Relaxed structures: HfTiO2

Hydrostatic pressure was applied to HfTiO2. The atoms and the lattice relaxed at each pressure.

HfTiO2 (R-3m), at 5 GPa, relaxed in PBEsol (VASP):
{"group": "R-3m", "cell": {"a": 2.873, "c": 17.185}, "sites": [["Hf", "3b", 0, 0, 0.5], ["O", "6c", 0, 0, 0.256], ["Ti", "3a", 0, 0, 0]]}

HfTiO2 (R-3m), at 10 GPa, relaxed in PBEsol (VASP):
{"group": "R-3m", "cell": {"a": 2.855, "c": 17.08}, "sites": [["Hf", "3b", 0, 0, 0.5], ["O", "6c", 0, 0, 0.256], ["Ti", "3a", 0, 0, 0]]}

HfTiO2 (R-3m), at 15 GPa, relaxed in PBEsol (VASP):
{"group": "R-3m", "cell": {"a": 2.837, "c": 16.992}, "sites": [["Hf", "3b", 0, 0, 0.5], ["O", "6c", 0, 0, 0.2559], ["Ti", "3a", 0, 0, 0]]}
